Relaxed structures: Ta2Nb2CN3

The amount of Bi in Ta2Nb2CN3 was varied, by putting it in place of one Nb atom (next to 2 C and 4 N) in cells of 32 and 16 atoms. In each cell the atoms and the lattice relaxed.

Ta2Nb2CN3 (Cm), relaxed in PBEsol (VASP):
{"group": "Cm", "cell": {"a": 12.109, "b": 2.983, "c": 5.164, "beta": 115.2}, "sites": [["C", "2a", 0.25, 0.5, 0.7501], ["N", "2a", 0.0002, 0, 0.0033], ["N", "2a", 0.251, 0, 0.251], ["N", "2a", 0.4989, 0, 0.4958], ["Nb", "2a", 0.126, 0.5, 0.2935], ["Nb", "2a", 0.1261, 0, 0.7916], ["Ta", "2a", 0.3737, 0, 0.7083], ["Ta", "2a", 0.3742, 0.5, 0.2065]]}

Bi substituting for Nb (next to 2 C and 4 N) in Ta2Nb2CN3 (Cm), 12.5% Bi, relaxed in PBEsol (VASP):
32
Lattice="2.1775 -3.013 -4.7405 2.1775 3.013 -4.7405 10.0386 -3.013 4.6286" pbc="T T T"
N 3.265 1.506 -7.093
N 5.703 -1.506 -6.11
Ta 10.375 -1.506 -5.754
Ta 4.135 0.006 -5.745
N 8.463 -1.506 -4.894
Nb 12.397 -3.015 -3.844
Bi 6.29 -1.506 -3.771
C 4.579 -3.088 -3.58
C 10.814 -1.506 -3.603
C 4.579 0.075 -3.58
Ta 9.216 -3.012 -3.427
Ta 3.051 -1.506 -3.373
Ta 9.216 -0.001 -3.427
Ta 3.007 1.506 -3.396
N 13.271 -4.519 -2.451
N 7.278 -3.137 -2.3
N 7.278 0.124 -2.3
Nb 11.307 -4.519 -1.494
Nb 11.325 -1.506 -1.482
Nb 5.21 -3.022 -1.446
Nb 5.21 0.009 -1.446
N 9.729 -2.987 -1.272
N 9.729 -0.026 -1.272
N 3.573 -1.506 -1.226
Ta 8.109 -1.506 -1.042
Ta 1.958 -0.006 -1.005
N 12.202 -3.033 -0.147
N 6.116 -1.506 -0.07
Nb 10.22 -3.011 0.897
Nb 4.088 -1.506 0.95
C 8.622 -1.506 1.098
N 10.024 -2.993 4.593

Bi substituting for Nb (next to 2 C and 4 N) in Ta2Nb2CN3 (Cm), 25% Bi, relaxed in PBEsol (VASP):
16
Lattice="-2.2002 3.047 4.8061 2.2043 3.0544 -4.8088 -6.1365 -1.5296 0.0768" pbc="T T T"
Bi 0.187 3.054 -3.751
Nb -0.893 1.525 -1.396
Nb -0.894 4.593 -1.41
N -2.509 3.024 -1.183
Ta -4.144 1.523 -0.944
N -0.005 3.041 -0.037
Nb -2.046 3.046 1.045
C -3.725 1.597 1.244
C -3.706 4.492 1.28
Ta -5.284 3.045 1.433
Ta -5.245 -0.009 1.452
N -7.166 0.127 2.61
N -7.19 2.912 2.623
N -4.747 3.07 3.477
Ta -6.256 1.51 3.89
N -8.176 1.535 4.756

Bi substituting for Nb (next to 2 C and 4 N) in Ta2Nb2CN3 (Cm), 25% Bi, relaxed in r2SCAN (VASP):
16
Lattice="-2.2094 3.0584 4.8287 2.2137 3.0665 -4.8318 -6.1966 -1.5356 0.0617" pbc="T T T"
Bi 0.174 3.064 -3.77
Nb -0.902 1.533 -1.409
Nb -0.904 4.61 -1.425
N -2.541 3.04 -1.198
Ta -4.183 1.528 -0.957
N -0.003 3.055 -0.037
Nb -2.075 3.057 1.053
C -3.76 1.602 1.24
C -3.74 4.51 1.274
Ta -5.287 -0.011 1.448
Ta -5.317 3.057 1.433
N -7.224 0.121 2.604
N -7.251 2.929 2.617
N -4.789 3.078 3.486
Ta -6.322 1.516 3.893
N -8.244 1.54 4.766
